Relaxed structures: La3In2Ga2

Films of La3In2Ga2 with (010) faces were cut to different thicknesses. Each has the bulk's composition, and bare surfaces. Indices refer to the conventional cell of the ordered crystal (C2/m). The in-plane lattice was held at the bulk's, and all atoms relaxed.

La3In2Ga2 (C2/m), relaxed in PBEsol:
{"group": "C2/m", "cell": {"a": 12.001, "b": 4.145, "c": 8.493, "beta": 113.78}, "sites": [["Ga", "4i", 0.1887, 0.5, 0.9425], ["In", "4i", 0.0293, 0.5, 0.3364], ["La", "2a", 0, 0, 0], ["La", "4i", 0.1964, 0, 0.6533]]}

La3In2Ga2 (C2/m), relaxed in r2SCAN+SOC:
{"group": "C2/m", "cell": {"a": 12.107, "b": 4.241, "c": 8.66, "beta": 114.63}, "sites": [["Ga", "4i", 0.1896, 0.5, 0.9435], ["In", "4i", 0.031, 0.5, 0.3349], ["La", "2a", 0, 0, 0], ["La", "4i", 0.1928, 0, 0.6541]]}

The (010) surface of La3In2Ga2 (C2/m), 4.1 Å film, relaxed in r2SCAN:
14
Lattice="11.5914 -0.0141 0 -2.6943 8.2339 0 0 0 15.0726" pbc="T T F"
La 8.289 0.301 6.255
La 0.608 7.919 6.255
Ga 1.385 2.094 6.608
La 4.449 4.11 6.642
Ga 7.512 6.126 6.608
In 10.378 2.691 7.253
In -1.481 5.529 7.253
In 5.662 1.405 7.82
In 3.236 6.815 7.82
La 0 0 8.431
Ga 3.064 2.016 8.465
Ga 5.834 6.204 8.465
La 7.751 3.795 8.817
La 1.147 4.425 8.817

The (010) surface of La3In2Ga2 (C2/m), 4.1 Å film, relaxed in PBEsol:
14
Lattice="11.5739 -0.0004 0 -2.6807 8.059 0 0 0 15.0726" pbc="T T F"
La 8.224 0.317 6.301
La 0.669 7.742 6.301
Ga 1.428 2.093 6.568
Ga 7.466 5.966 6.568
La 4.447 4.029 6.697
In 10.378 2.634 7.152
In -1.485 5.425 7.152
In 5.643 1.395 7.92
In 3.251 6.664 7.92
La 0 0 8.376
Ga 3.019 1.936 8.505
Ga 5.874 6.122 8.505
La 7.796 3.712 8.772
La 1.097 4.347 8.772

The (010) surface of La3In2Ga2 (C2/m), 6.2 Å film, relaxed in r2SCAN:
21
Lattice="11.5914 -0.0141 0 -2.6943 8.2339 0 0 0 17.1453" pbc="T T F"
Ga 1.765 2.45 6.279
Ga 7.132 5.77 6.279
La 8.161 0.167 6.486
La 0.737 8.053 6.486
La 4.449 4.11 6.588
In 10.637 2.585 6.795
In -1.74 5.634 6.795
La 0 0 8.573
In 5.568 1.45 8.573
Ga 2.824 2.018 8.573
La 7.995 3.546 8.573
La 0.902 4.673 8.573
Ga 6.074 6.202 8.573
In 3.329 6.77 8.573
In 10.637 2.585 10.351
In -1.74 5.634 10.351
La 4.449 4.11 10.557
La 8.161 0.167 10.659
La 0.737 8.053 10.659
Ga 1.765 2.45 10.867
Ga 7.132 5.77 10.867

The (010) surface of La3In2Ga2 (C2/m), 6.2 Å film, relaxed in PBEsol:
21
Lattice="11.5739 -0.0004 0 -2.6807 8.059 0 0 0 17.1453" pbc="T T F"
Ga 1.757 2.413 6.279
Ga 7.136 5.646 6.279
La 8.135 0.212 6.558
La 4.447 4.029 6.608
La 0.758 7.846 6.558
In 10.614 2.547 6.837
In -1.721 5.512 6.837
La 0 0 8.573
In 5.548 1.438 8.573
Ga 2.83 2.02 8.573
La 7.974 3.463 8.573
La 0.919 4.596 8.573
Ga 6.064 6.039 8.573
In 3.345 6.621 8.573
In 10.614 2.547 10.309
In -1.721 5.512 10.309
La 4.447 4.029 10.537
La 8.135 0.212 10.587
La 0.758 7.846 10.587
Ga 1.757 2.413 10.866
Ga 7.136 5.646 10.866

The (010) surface of La3In2Ga2 (C2/m), 8.3 Å film, relaxed in r2SCAN:
28
Lattice="11.5914 -0.0141 0 -2.6943 8.2339 0 0 0 19.2179" pbc="T T F"
Ga 1.677 2.431 6.305
Ga 7.22 5.789 6.305
La 8.106 0.188 6.389
La 0.791 8.031 6.389
La 4.449 4.11 6.593
In 10.538 2.595 6.831
In -1.641 5.625 6.831
In 5.575 1.481 8.387
In 3.322 6.738 8.387
Ga 2.843 1.945 8.51
Ga 6.054 6.275 8.51
La 0 0 8.578
La 7.996 3.675 8.681
La 0.901 4.545 8.681
La 8.044 0.421 10.537
La 0.853 7.799 10.537
La 4.449 4.11 10.64
Ga 1.606 2.165 10.708
Ga 7.291 6.055 10.708
In 10.465 2.614 10.83
In -1.568 5.605 10.83
In 5.501 1.501 12.387
In 3.396 6.719 12.387
La 0 0 12.625
La 7.934 3.907 12.829
La 0.963 4.312 12.829
Ga 2.772 1.679 12.913
Ga 6.126 6.541 12.913

The (010) surface of La3In2Ga2 (C2/m), 8.3 Å film, relaxed in PBEsol:
28
Lattice="11.5739 -0.0004 0 -2.6807 8.059 0 0 0 19.2179" pbc="T T F"
Ga 1.654 2.367 6.339
Ga 7.239 5.692 6.339
La 8.057 0.232 6.488
La 0.836 7.827 6.488
La 4.447 4.029 6.677
In 10.503 2.554 6.951
In -1.61 5.505 6.951
In 5.552 1.458 8.486
Ga 2.861 1.942 8.53
Ga 6.032 6.117 8.53
In 3.341 6.601 8.486
La 0 0 8.587
La 7.952 3.585 8.718
La 0.942 4.474 8.718
La 8.069 0.444 10.5
La 0.824 7.615 10.5
La 4.447 4.029 10.631
Ga 1.586 2.088 10.687
In 10.468 2.571 10.731
In -1.575 5.487 10.731
Ga 7.308 5.971 10.687
In 5.517 1.475 12.267
In 3.376 6.584 12.267
La 0 0 12.541
La 7.963 3.797 12.73
La 0.93 4.261 12.73
Ga 2.792 1.663 12.879
Ga 6.101 6.396 12.879

The (010) surface of La3In2Ga2 (C2/m), 10.4 Å film, relaxed in r2SCAN:
35
Lattice="11.5914 -0.0141 0 -2.6943 8.2339 0 0 0 21.2905" pbc="T T F"
La 8.105 0.19 6.299
Ga 1.687 2.376 6.292
Ga 7.21 5.844 6.292
La 0.792 8.029 6.299
La 4.449 4.11 6.523
In 10.53 2.581 6.81
In -1.633 5.639 6.81
In 5.621 1.471 8.242
In 3.276 6.749 8.242
Ga 2.897 1.943 8.478
Ga 6 6.276 8.478
La 0 0 8.569
La 7.998 3.684 8.599
La 0.899 4.536 8.599
La 7.885 0.289 10.645
Ga 1.617 2.126 10.645
In 10.461 2.52 10.645
La 4.449 4.11 10.645
In -1.564 5.7 10.645
Ga 7.28 6.094 10.645
La 1.012 7.93 10.645
La 0 0 12.722
La 7.998 3.684 12.692
La 0.899 4.536 12.692
Ga 2.897 1.943 12.812
Ga 6 6.276 12.812
In 5.621 1.471 13.049
In 3.276 6.749 13.049
In 10.53 2.581 14.481
In -1.633 5.639 14.481
La 4.449 4.11 14.768
La 8.105 0.19 14.992
Ga 1.687 2.376 14.999
Ga 7.21 5.844 14.999
La 0.792 8.029 14.992

The (010) surface of La3In2Ga2 (C2/m), 10.4 Å film, relaxed in PBEsol:
35
Lattice="11.5739 -0.0004 0 -2.6807 8.059 0 0 0 21.2905" pbc="T T F"
Ga 1.683 2.331 6.342
Ga 7.21 5.727 6.342
La 8.07 0.236 6.435
La 0.823 7.822 6.435
La 4.447 4.029 6.616
In 10.51 2.537 6.921
In -1.617 5.522 6.921
In 5.598 1.457 8.368
In 3.296 6.602 8.368
Ga 2.905 1.936 8.531
Ga 5.989 6.123 8.531
La 0 0 8.613
La 7.971 3.597 8.651
La 0.922 4.462 8.651
La 7.921 0.339 10.645
Ga 1.584 2.064 10.645
In 10.445 2.496 10.645
La 4.447 4.029 10.645
In -1.552 5.562 10.645
Ga 7.31 5.995 10.645
La 0.972 7.719 10.645
La 7.971 3.597 12.639
La 0.922 4.462 12.639
La 0 0 12.678
Ga 2.905 1.936 12.76
Ga 5.989 6.123 12.76
In 5.598 1.457 12.922
In 3.296 6.602 12.922
In 10.51 2.537 14.37
In -1.617 5.522 14.37
La 4.447 4.029 14.674
La 8.07 0.236 14.856
Ga 1.683 2.331 14.949
Ga 7.21 5.727 14.949
La 0.823 7.822 14.856

The (010) surface of La3In2Ga2 (C2/m), 10.4 Å film, relaxed in r2SCAN+SOC:
35
Lattice="11.5837 -0.014 0 -2.6923 8.2314 0 0 0 21.2905" pbc="T T F"
La 8.1 0.192 6.298
Ga 1.688 2.378 6.288
Ga 7.204 5.839 6.288
La 0.791 8.026 6.298
La 4.446 4.109 6.522
In 10.525 2.581 6.806
In -1.634 5.636 6.806
In 5.617 1.471 8.241
In 3.275 6.747 8.241
Ga 2.894 1.943 8.478
Ga 5.997 6.275 8.478
La 0 0 8.567
La 7.995 3.682 8.597
La 0.897 4.535 8.597
La 7.878 0.289 10.645
Ga 1.616 2.126 10.645
In 10.455 2.519 10.645
La 4.446 4.109 10.645
In -1.563 5.698 10.645
Ga 7.275 6.091 10.645
La 1.013 7.929 10.645
La 0 0 12.723
La 7.995 3.682 12.694
La 0.897 4.535 12.694
Ga 2.894 1.943 12.813
Ga 5.997 6.275 12.813
In 5.617 1.471 13.05
In 3.275 6.747 13.05
In 10.525 2.581 14.485
In -1.634 5.636 14.485
La 4.446 4.109 14.769
La 8.1 0.192 14.992
Ga 1.688 2.378 15.002
Ga 7.204 5.839 15.002
La 0.791 8.026 14.992
